Relaxed structures: Li2ThSnSe4

Biaxial strain was applied to Li2ThSnSe4 in the (001) plane. Positive strain is tensile. Indices refer to the conventional cell of the ordered crystal (P2/m). The atoms and the rest of the lattice relaxed, so that the only stress is the imposed one.

Li2ThSnSe4 (P2/m), relaxed in PBEsol (our DFT code):
{"group": "P2/m", "cell": {"a": 6.707, "b": 4.176, "c": 7.304, "beta": 110.38}, "sites": [["Li", "1a", 0, 0, 0], ["Li", "1f", 0, 0.5, 0.5], ["Se", "2m", 0.2404, 0, 0.7522], ["Se", "2n", 0.2399, 0.5, 0.2372], ["Sn", "1g", 0.5, 0, 0.5], ["Th", "1e", 0.5, 0.5, 0]]}

Li2ThSnSe4 (P2/m), relaxed in rVV10 (VASP):
{"group": "P2/m", "cell": {"a": 6.895, "b": 4.257, "c": 7.416, "beta": 110.16}, "sites": [["Li", "1a", 0, 0, 0], ["Li", "1f", 0, 0.5, 0.5], ["Se", "2m", 0.2381, 0, 0.7538], ["Se", "2n", 0.2373, 0.5, 0.2346], ["Sn", "1g", 0.5, 0, 0.5], ["Th", "1e", 0.5, 0.5, 0]]}

Li2ThSnSe4 (P2/m), -1% biaxial strain in the (001) plane, relaxed in r2SCAN (our DFT code):
{"group": "P2/m", "cell": {"a": 6.8, "b": 4.18, "c": 7.397, "beta": 109.81}, "sites": [["Li", "1a", 0, 0, 0], ["Li", "1f", 0, 0.5, 0.5], ["Se", "2m", 0.2418, 0, 0.7537], ["Se", "2n", 0.2422, 0.5, 0.2376], ["Sn", "1g", 0.5, 0, 0.5], ["Th", "1e", 0.5, 0.5, 0]]}

Li2ThSnSe4 (P2/m), -1% biaxial strain in the (001) plane, relaxed in PBEsol (our DFT code):
{"group": "P2/m", "cell": {"a": 6.64, "b": 4.134, "c": 7.343, "beta": 110.13}, "sites": [["Li", "1a", 0, 0, 0], ["Li", "1f", 0, 0.5, 0.5], ["Se", "2m", 0.2386, 0, 0.7511], ["Se", "2n", 0.2386, 0.5, 0.2374], ["Sn", "1g", 0.5, 0, 0.5], ["Th", "1e", 0.5, 0.5, 0]]}

Li2ThSnSe4 (P2/m), -2% biaxial strain in the (001) plane, relaxed in r2SCAN (our DFT code):
{"group": "P2/m", "cell": {"a": 6.731, "b": 4.138, "c": 7.431, "beta": 109.58}, "sites": [["Li", "1a", 0, 0, 0], ["Li", "1f", 0, 0.5, 0.5], ["Se", "2m", 0.24, 0, 0.7526], ["Se", "2n", 0.2408, 0.5, 0.2377], ["Sn", "1g", 0.5, 0, 0.5], ["Th", "1e", 0.5, 0.5, 0]]}

Li2ThSnSe4 (P2/m), -2% biaxial strain in the (001) plane, relaxed in PBEsol (our DFT code):
{"group": "P2/m", "cell": {"a": 6.573, "b": 4.092, "c": 7.382, "beta": 109.89}, "sites": [["Li", "1a", 0, 0, 0], ["Li", "1f", 0, 0.5, 0.5], ["Se", "2m", 0.2369, 0, 0.75], ["Se", "2n", 0.2374, 0.5, 0.2376], ["Sn", "1g", 0.5, 0, 0.5], ["Th", "1e", 0.5, 0.5, 0]]}

Li2ThSnSe4 (P2/m), -3% biaxial strain in the (001) plane, relaxed in r2SCAN (our DFT code):
{"group": "P2/m", "cell": {"a": 6.663, "b": 4.096, "c": 7.467, "beta": 109.36}, "sites": [["Li", "1a", 0, 0, 0], ["Li", "1f", 0, 0.5, 0.5], ["Se", "2m", 0.2383, 0, 0.7514], ["Se", "2n", 0.2395, 0.5, 0.2378], ["Sn", "1g", 0.5, 0, 0.5], ["Th", "1e", 0.5, 0.5, 0]]}

Li2ThSnSe4 (P2/m), -3% biaxial strain in the (001) plane, relaxed in PBEsol (our DFT code):
{"group": "P2/m", "cell": {"a": 6.506, "b": 4.05, "c": 7.421, "beta": 109.65}, "sites": [["Li", "1a", 0, 0, 0], ["Li", "1f", 0, 0.5, 0.5], ["Se", "2m", 0.2353, 0, 0.7488], ["Se", "2n", 0.2362, 0.5, 0.2377], ["Sn", "1g", 0.5, 0, 0.5], ["Th", "1e", 0.5, 0.5, 0]]}

Li2ThSnSe4 (P2/m), -3% biaxial strain in the (001) plane, relaxed in rVV10 (VASP):
{"group": "P2/m", "cell": {"a": 6.689, "b": 4.129, "c": 7.538, "beta": 109.47}, "sites": [["Li", "1a", 0, 0, 0], ["Li", "1f", 0, 0.5, 0.5], ["Se", "2m", 0.2333, 0, 0.7506], ["Se", "2n", 0.2338, 0.5, 0.2349], ["Sn", "1g", 0.5, 0, 0.5], ["Th", "1e", 0.5, 0.5, 0]]}

Li2ThSnSe4 (P2/m), -3% biaxial strain in the (001) plane, other dimensions held, relaxed in r2SCAN (our DFT code):
{"group": "P2/m", "cell": {"a": 6.663, "b": 4.096, "c": 7.336, "beta": 109.49}, "sites": [["Li", "1a", 0, 0, 0], ["Li", "1f", 0, 0.5, 0.5], ["Se", "2m", 0.2363, 0, 0.7503], ["Se", "2n", 0.2371, 0.5, 0.2381], ["Sn", "1g", 0.5, 0, 0.5], ["Th", "1e", 0.5, 0.5, 0]]}

Li2ThSnSe4 (P2/m), -3% biaxial strain in the (001) plane, other dimensions held, relaxed in PBEsol (our DFT code):
{"group": "P2/m", "cell": {"a": 6.506, "b": 4.05, "c": 7.278, "beta": 109.81}, "sites": [["Li", "1a", 0, 0, 0], ["Li", "1f", 0, 0.5, 0.5], ["Se", "2m", 0.2328, 0, 0.7475], ["Se", "2n", 0.2334, 0.5, 0.2379], ["Sn", "1g", 0.5, 0, 0.5], ["Th", "1e", 0.5, 0.5, 0]]}
